Relaxed structures: Ga4S3Te3

In Ga4S3Te3 at 2 GPa, every Ga atom was replaced by As, In or Bi. Each began in the structure of Ga4S3Te3, and the atoms and the lattice relaxed at 2 GPa within its symmetry.

Ga4S3Te3 (Immm), at 2 GPa, relaxed in LDA (VASP):
{"group": "Immm", "cell": {"a": 3.69, "b": 5.551, "c": 19.978}, "sites": [["Ga", "4j", 0, 0.5, 0.0927], ["Ga", "4j", 0, 0.5, 0.3079], ["S", "2c", 0, 0, 0.5], ["S", "4i", 0, 0, 0.1142], ["Te", "2b", 0, 0.5, 0.5], ["Te", "4i", 0, 0, 0.3023]]}

Ga4S3Te3 (Immm), at 2 GPa, relaxed in PBE+D3(BJ) (CP2K):
{"group": "Immm", "cell": {"a": 3.742, "b": 5.622, "c": 20.237}, "sites": [["Ga", "4j", 0, 0.5, 0.0922], ["Ga", "4j", 0, 0.5, 0.3079], ["S", "2c", 0, 0, 0.5], ["S", "4i", 0, 0, 0.1146], ["Te", "2b", 0, 0.5, 0.5], ["Te", "4i", 0, 0, 0.3024]]}

As4S3Te3 (Immm), at 2 GPa, relaxed in LDA (VASP):
{"group": "Immm", "cell": {"a": 4.069, "b": 5.558, "c": 18.782}, "sites": [["As", "4j", 0, 0.5, 0.0937], ["As", "4j", 0, 0.5, 0.3103], ["S", "2c", 0, 0, 0.5], ["S", "4i", 0, 0, 0.1034], ["Te", "2b", 0, 0.5, 0.5], ["Te", "4i", 0, 0, 0.3023]]}

As4S3Te3 (Immm), at 2 GPa, relaxed in PBE+D3(BJ) (CP2K):
{"group": "Immm", "cell": {"a": 4.074, "b": 5.607, "c": 19.072}, "sites": [["As", "4j", 0, 0.5, 0.0939], ["As", "4j", 0, 0.5, 0.31], ["S", "2c", 0, 0, 0.5], ["S", "4i", 0, 0, 0.1043], ["Te", "2b", 0, 0.5, 0.5], ["Te", "4i", 0, 0, 0.3026]]}

In4S3Te3 (Immm), at 2 GPa, relaxed in LDA (VASP):
{"group": "Immm", "cell": {"a": 4.139, "b": 5.795, "c": 19.847}, "sites": [["In", "4j", 0, 0.5, 0.0922], ["In", "4j", 0, 0.5, 0.3164], ["S", "2c", 0, 0, 0.5], ["S", "4i", 0, 0, 0.0965], ["Te", "2b", 0, 0.5, 0.5], ["Te", "4i", 0, 0, 0.2994]]}

In4S3Te3 (Immm), at 2 GPa, relaxed in PBE+D3(BJ) (CP2K):
{"group": "Immm", "cell": {"a": 4.179, "b": 5.868, "c": 20.193}, "sites": [["In", "4j", 0, 0.5, 0.0921], ["In", "4j", 0, 0.5, 0.3164], ["S", "2c", 0, 0, 0.5], ["S", "4i", 0, 0, 0.0976], ["Te", "2b", 0, 0.5, 0.5], ["Te", "4i", 0, 0, 0.2994]]}

Bi4S3Te3 (Immm), at 2 GPa, relaxed in LDA (VASP):
{"group": "Immm", "cell": {"a": 3.781, "b": 5.981, "c": 23.195}, "sites": [["Bi", "4j", 0, 0.5, 0.0928], ["Bi", "4j", 0, 0.5, 0.3139], ["S", "2c", 0, 0, 0.5], ["S", "4i", 0, 0, 0.0964], ["Te", "2b", 0, 0.5, 0.5], ["Te", "4i", 0, 0, 0.3]]}

Bi4S3Te3 (Immm), at 2 GPa, relaxed in PBE+D3(BJ) (CP2K):
{"group": "Immm", "cell": {"a": 3.832, "b": 6.027, "c": 23.588}, "sites": [["Bi", "4j", 0, 0.5, 0.0928], ["Bi", "4j", 0, 0.5, 0.3126], ["S", "2c", 0, 0, 0.5], ["S", "4i", 0, 0, 0.1007], ["Te", "2b", 0, 0.5, 0.5], ["Te", "4i", 0, 0, 0.3009]]}
